Relaxed structures: Sr2ZrSnS6

In Sr2ZrSnS6 at 4.5 GPa, every Sn atom was replaced by Ge, Hf or Pb. Each began in the structure of Sr2ZrSnS6, and the atoms and the lattice relaxed at 4.5 GPa within its symmetry.

Sr2ZrGeS6 (P-3m1), at 4.5 GPa, relaxed in PBEsol (VASP):
{"group": "P-3m1", "cell": {"a": 6.463, "c": 5.669}, "sites": [["Ge", "1b", 0, 0, 0.5], ["S", "6i", 0.1776, 0.3553, 0.2686], ["Sr", "2d", "1/3", "2/3", 0.7227], ["Zr", "1a", 0, 0, 0]]}

Sr2ZrHfS6 (P-3m1), at 4.5 GPa, relaxed in PBEsol (VASP):
{"group": "P-3m1", "cell": {"a": 6.468, "c": 5.946}, "sites": [["Hf", "1b", 0, 0, 0.5], ["S", "6i", 0.1789, 0.3578, 0.2532], ["Sr", "2d", "1/3", "2/3", 0.7275], ["Zr", "1a", 0, 0, 0]]}

Sr2ZrPbS6 (P-3m1), at 4.5 GPa, relaxed in PBEsol (VASP):
{"group": "P-3m1", "cell": {"a": 6.557, "c": 5.906}, "sites": [["Pb", "1b", 0, 0, 0.5], ["S", "6i", 0.185, 0.3701, 0.2434], ["Sr", "2d", "1/3", "2/3", 0.7202], ["Zr", "1a", 0, 0, 0]]}
